Crystal record: VW2SiGe5 (Cm)

This crystal was derived from VW2Si6 (C2/m; itself made from WSi2 by substitution) by replacing 83.3% of the Si by Ge in an ordered pattern.

Method
The geometry is from PBEsol (420 eV cutoff) under symmetry constraints. Values from the machine-learned potential MACE-MPA-0 and r2SCAN follow a separate relaxation.

Computing times, on virtual CPUs of a shared Intel Xeon (Granite Rapids) server
Method | k-points | One run
PBEsol | 8×8×8 | 4.5 min on 2 CPUs
r2SCAN | 8×8×8 | 2.3 min on 4 CPUs
MACE-MPA-0 | n/a | under 1 s on 1 CPU
One run is the wall time to compute the 9-atom cell from scratch, at fixed geometry with those k-points, plus any analysis of its bands, orbitals and charges, which differs between methods.

The density of states is a broadened average over interpolated bands, and can be 20% or more from the value at the Fermi level itself.

Structure
The crystal is monoclinic (Cm). Its primitive cell in extended XYZ format, in Å:
9
Lattice="6.1433 -2.3092 -0.0717 6.1433 2.3092 -0.0717 -0.8891 0 4.5843" pbc="T T T"
Ge 6.564 0 1.244
Ge 4.831 0 3.218
Ge 2.122 0 2.757
Ge 1.267 0 0.192
Ge 9.303 0 1.685
Si 10.075 0 4.245
V 11.83 0 2.145
W 7.48 0 3.741
W 3.96 0 0.686

Properties
Property | Method and value
Formation energy (eV/atom) | PBEsol gives −0.161, MACE-MPA-0 gives −0.096, r2SCAN gives −0.008
Volume per atom (Å³) | PBEsol gives 14.42, MACE-MPA-0 gives 14.87, r2SCAN gives 14.57
Bulk modulus (GPa) | MACE-MPA-0 gives 161
Density of states within 0.4 eV of E_F (states/eV per atom) | PBEsol gives 0.32, r2SCAN gives 0.30

It has no band gap in PBEsol, and the states at the Fermi level are mainly W d and V d.

Stability
At 0 K, MACE-MPA-0 finds no imaginary vibration in a supercell of 72 atoms. Its PBEsol energy of mixing from VW2Si6 and VW2Ge6 in the C2/m structure is +12 meV/atom.